Monoclinic Pb3HfTi2O9 from first principles

Pb3HfTi2O9 was built from Pb3ZrTi2O9 (Pm; itself made from PbTiO3 by substitution) by replacing Zr by Hf.

The geometry is from PBEsol (GPAW, 800 eV cutoff) under symmetry constraints. Single-point runs followed with r2SCAN (VASP). Values from the machine-learned potential MACE-MPA-0 follow a separate relaxation.

Computing times, on virtual CPUs of a shared server
Method | k-points | One run
PBEsol (GPAW) | 5×6×3 | 4.2 min on 8 CPUs
r2SCAN (VASP) | 5×6×3 | not given
MACE-MPA-0 | n/a | under 1 s on 1 CPU
One run is the wall time to compute the 15-atom cell from scratch, at fixed geometry with those k-points, plus any analysis of its bands, orbitals and charges, which differs between methods.

Spin-orbit coupling is left out of the properties listed below, though the crystal holds Pb.

The crystal is monoclinic (Pm). Its primitive cell in POSCAR format:
Pb3HfTi2O9
1.0
5.7439 0 -0.0279
0 3.9797 0
-2.4191 0 8.5933
O Ti Hf Pb
9 2 1 3
Direct
0.4999 0 0.0074
0.3284 0.5 0.1668
0.8305 0.5 0.1697
0.8146 0 0.6577
0.6579 0.5 0.8393
0.1912 0.5 0.8445
0.1675 0 0.3285
0.0061 0.5 0.4906
0.5066 0.5 0.5011
0.5411 0.5 0.0244
0.2237 0.5 0.3584
0.8728 0.5 0.6854
0.0844 0 0.0445
0.4016 0 0.7185
0.7543 0 0.3535

Hf has 6 O at 1.98 to 2.29 Å.

Method | Band gap (eV) | Formation energy (eV/atom) | Volume per atom (Å³) | Bulk modulus (GPa)
PBEsol | 1.97 | −2.420 | 13.08 | n/a
MACE-MPA-0 | n/a | −2.548 | 14.38 | 59
r2SCAN | 2.38 | n/a | n/a | n/a

In PBEsol the gap is indirect; the valence edge is mainly O p and Pb s; the conduction edge is mainly Ti d. RPBE in the program VASP has no result, as it relaxes the crystal to another structure.

At 0 K, MACE-MPA-0 finds no imaginary vibration in a supercell of 60 atoms.